Relaxed structures: TaNb2VO10

In TaNb2VO10, every V atom was replaced by P, As or Sb. Each began in the structure of TaNb2VO10, and the atoms and the lattice relaxed within its symmetry.

TaNb2PO10 (P4mm), held on the lattice of TaNb2VO10, relaxed in PBEsol (VASP):
{"group": "P4mm", "cell": {"a": 5.155, "c": 9.401}, "sites": [["Nb", "1a", 0, 0, 0.8239], ["Nb", "1b", 0.5, 0.5, 0.6917], ["O", "1a", 0, 0, 0.0291], ["O", "1b", 0.5, 0.5, 0.4835], ["O", "4d", 0.2301, 0.2301, 0.2396], ["O", "4d", 0.2502, 0.2502, 0.7575], ["P", "1a", 0, 0, 0.2026], ["Ta", "1b", 0.5, 0.5, 0.2808]]}
